Relaxed structures: WMoO6

A uniaxial stress strained WMoO6 along [100]. Positive strain is tensile. Indices refer to the conventional cell of the ordered crystal (Pmm2). The atoms and the rest of the lattice relaxed, so that the only stress is the imposed one.

WMoO6 (Pmm2), -1.5% uniaxial strain along [100], relaxed in PBE (GPAW):
{"group": "Pmm2", "cell": {"a": 3.722, "b": 7.517, "c": 4.108}, "sites": [["Mo", "1b", 0, 0.5, 0.9198], ["O", "1a", 0, 0, 0.4994], ["O", "1b", 0, 0.5, 0.5061], ["O", "1c", 0.5, 0, 0.9969], ["O", "1d", 0.5, 0.5, 0.0008], ["O", "2g", 0, 0.2506, 0.0005], ["W", "1a", 0, 0, 0.0761]]}

WMoO6 (Pmm2), +1.5% uniaxial strain along [100], relaxed in PBE (GPAW):
{"group": "Pmm2", "cell": {"a": 3.836, "b": 7.497, "c": 4.038}, "sites": [["Mo", "1b", 0, 0.5, 0.9167], ["O", "1a", 0, 0, 0.511], ["O", "1b", 0, 0.5, 0.4945], ["O", "1c", 0.5, 0, 0.024], ["O", "1d", 0.5, 0.5, 0.9755], ["O", "2g", 0, 0.2507, 0.0003], ["W", "1a", 0, 0, 0.0777]]}

WMoO6 (Pmm2), +3% uniaxial strain along [100], relaxed in PBE (GPAW):
{"group": "Pmm2", "cell": {"a": 3.893, "b": 7.488, "c": 4.021}, "sites": [["Mo", "1b", 0, 0.5, 0.9158], ["O", "1a", 0, 0, 0.514], ["O", "1b", 0, 0.5, 0.4915], ["O", "1c", 0.5, 0, 0.032], ["O", "1d", 0.5, 0.5, 0.9678], ["O", "2g", 0, 0.2507, 0.0003], ["W", "1a", 0, 0, 0.0783]]}

WMoO6 (Pmm2), +3% uniaxial strain along [100], other dimensions held, relaxed in PBE (GPAW):
{"group": "Pmm2", "cell": {"a": 3.893, "b": 7.507, "c": 4.065}, "sites": [["Mo", "1b", 0, 0.5, 0.9157], ["O", "1a", 0, 0, 0.5088], ["O", "1b", 0, 0.5, 0.4966], ["O", "1c", 0.5, 0, 0.03], ["O", "1d", 0.5, 0.5, 0.9696], ["O", "2g", 0, 0.2506, 0.0001], ["W", "1a", 0, 0, 0.079]]}
